Co3Pd2Ni3 (R3m)

The starting structure is that of Ni (Fm-3m), with 3/8 of the Ni replaced by Co and 1/4 of the Ni replaced by Pd in one ordered arrangement.

Method
The geometry is from r2SCAN (our DFT code, 500 eV cutoff) under symmetry constraints. Values from PBEsol (our DFT code) and the machine-learned potential PET-OMat-S follow a separate relaxation.

Computing times, on virtual CPUs of a shared AMD EPYC server
Method | k-points | One run
r2SCAN (our DFT code) | 18×18×18 | 2.8 min on 16 CPUs
r2SCAN (VASP) | 18×18×18 | not given
PBEsol (our DFT code) | 18×18×18 | 2.4 min on 8 CPUs
r2SCAN+rVV10 (our DFT code) | 18×18×18 | 3 min on 8 CPUs
OFR2 (VASP) | 18×18×18 | not given
PET-OMat-S | n/a | under 1 s on 1 CPU
One run is the wall time to compute the 8-atom cell from scratch, at fixed geometry with those k-points, plus any analysis of its bands, orbitals and charges, which differs between methods.

r2SCAN tends to overstate a metal's moments. The density of states is a broadened average over interpolated bands, and can be 20% or more from the value at the Fermi level itself. Bulk Co3Pd2Ni3 was computed with parallel spins. At its relaxed geometry under PBEsol, the lower of two antiparallel starts ends within 15 meV per magnetic atom, so the true order is left open.

Structure
The crystal is trigonal (R3m). Its primitive cell in fractional coordinates:
a, b, c = 2.579, 2.579, 16.617 Å; α, β, γ = 94.45°, 94.45°, 60°
Co 0.0045 0.0045 0.0134
Co 0.3764 0.3764 0.1293
Co 0.1233 0.1233 0.3699
Ni 0.7501 0.7501 0.2503
Ni 0.4958 0.4958 0.4873
Ni 0.2499 0.2499 0.7498
Pd 0.8732 0.8732 0.6196
Pd 0.6268 0.6268 0.8805

Properties
Property | r2SCAN | PBEsol | PET-OMat-S
Formation energy (eV/atom) | 0.073 | 0.085 | 0.071
Spin moment per atom (μB) | 1.09 | 0.96 | n/a
Volume per atom (Å³) | 11.92 | 11.64 | 12.12
Bulk modulus (GPa) | n/a | n/a | 185
Density of states at E_F (states/eV per atom) | 0.95 | 1.19 | n/a

It has no band gap in r2SCAN, and the states at the Fermi level are mainly Ni d and Co d.

Stability
At 0 K, PET-OMat-S finds no imaginary vibration at the zone centre. In r2SCAN it is unstable against its elements.